Relaxed structures: Na3SbO3

In Na3SbO3, one O atom in 12 was replaced by N or P. All runs used one cell of 28 atoms, in which the atoms and the lattice relaxed.

N substituting for O in Na3SbO3 (I-43m), 1 in 12, spin-polarized, relaxed in PBEsol (Quantum ESPRESSO):
28
Lattice="-4.6956 4.739 4.739 4.763 -4.7575 4.8248 4.763 4.8248 -4.7575" pbc="T T T"
Sb 6.115 3.467 -3.362
O 1.235 3.356 -1.215
Na 1.196 5.745 -1.147
Na 3.613 3.63 -0.971
Na -1.114 5.774 1.15
Na 3.77 1.175 1.175
N 6.21 1.221 1.221
O -1.133 3.377 1.239
Na 1.212 3.792 1.176
O 1.273 6.24 1.221
Sb -1.394 1.422 1.422
O 3.581 3.564 1.444
O 1.235 -1.215 3.356
O -1.133 1.239 3.377
Sb 3.437 3.409 3.409
Sb 6.115 -3.362 3.467
O 1.475 3.527 3.527
O -1.383 5.989 3.522
Na 3.613 -0.971 3.63
O 3.581 1.444 3.564
Na -0.904 3.622 3.622
Na 1.048 5.951 3.576
Na 1.212 1.176 3.792
Na 1.196 -1.147 5.745
Na -1.114 1.15 5.774
O -1.383 3.522 5.989
Na 1.048 3.576 5.951
O 1.273 1.221 6.24

P substituting for O in Na3SbO3 (I-43m), 1 in 12, spin-polarized, relaxed in PBEsol (Quantum ESPRESSO):
28
Lattice="-4.5844 4.7015 4.7015 4.8071 -4.7488 4.9684 4.8071 4.9684 -4.7488" pbc="T T T"
Sb 6.14 3.628 -3.319
O 5.973 3.751 -1.35
Na 1.323 5.888 -1.204
O 3.296 1.388 -1.138
Na 3.591 3.808 -1.047
P 7.232 0.738 0.738
Na 1.33 3.976 1.14
Na 3.772 6.083 1.116
O 1.395 6.357 1.189
Na 3.543 1.293 1.293
O -1.114 3.504 1.34
O 3.296 -1.138 1.388
Sb -0.516 1.624 1.624
O 3.709 3.694 1.563
O 1.434 3.446 3.446
Na 1 6.069 3.409
O -1.114 1.34 3.504
Sb 3.393 3.527 3.527
Sb 6.14 -3.319 3.628
O 3.709 1.563 3.694
Na -0.914 3.719 3.719
O 5.973 -1.35 3.751
Na 3.591 -1.047 3.808
Na 1.33 1.14 3.976
Na 1.323 -1.204 5.888
Na 3.772 1.116 6.083
Na 1 3.409 6.069
O 1.395 1.189 6.357
